ZnMnS2 (R3m)

This crystal was built from CdMnS2 (Cm; itself made from CdS by substitution) by relaxing it anew from a structure of space group R3m, then replacing Cd by Zn.

How was it computed?
VASP relaxed the cell in PBEsol, with PBE PAW potentials (S, Mn_pv, Zn), a 500 eV cutoff, Gaussian smearing of 0.1 eV. That geometry also served for r2SCAN (GPAW). A copy was also relaxed with the machine-learned potential SevenNet-0.

Computing times, on virtual CPUs of a shared server
Method | k-points | One run
PBEsol (VASP) | 11×11×11 | not given
r2SCAN (GPAW) | 11×11×11 | 9.1 min on 8 CPUs
SevenNet-0 | n/a | under 1 s on 1 CPU
One run is the wall time to compute the 4-atom cell from scratch, at fixed geometry with those k-points, plus any analysis of its bands, orbitals and charges, which differs between methods.

The formation energy's elemental references include antiferromagnetic fcc Mn and the S8 molecule. Bulk ZnMnS2 was computed with parallel spins. At its relaxed geometry under PBEsol, the lower of two antiparallel starts ends about 215 meV per magnetic atom lower, so the moment, gap and stability given are not the ground state's.

What does the calculation predict?
Property | PBEsol | SevenNet-0 | r2SCAN
Band gap (eV) | 0.18 | n/a | 1.01
Formation energy (eV/atom) | −0.598 | −0.685 | n/a
Spin moment per atom (μB) | 1.25 | n/a | 1.25
Volume per atom (Å³) | 20.18 | 21.15 | n/a
Bulk modulus (GPa) | n/a | 64 | n/a

The PBEsol gap is so narrow that the bands may be crossed or inverted.

What is known of its stability?
At 0 K, SevenNet-0 finds no imaginary vibration in a supercell of 32 atoms.

Where are the atoms?
data_ZnMnS2
_symmetry_space_group_name_H-M 'R3m'
_symmetry_Int_Tables_number 160
_cell_length_a 3.847
_cell_length_b 3.847
_cell_length_c 18.896
_cell_angle_alpha 90
_cell_angle_beta 90
_cell_angle_gamma 120
loop_
_atom_site_label
_atom_site_fract_x
_atom_site_fract_y
_atom_site_fract_z
S1 0 0 0.8775
S2 0 0 0.3735
Mn1 0 0 0.4988
Zn1 0 0 0.0002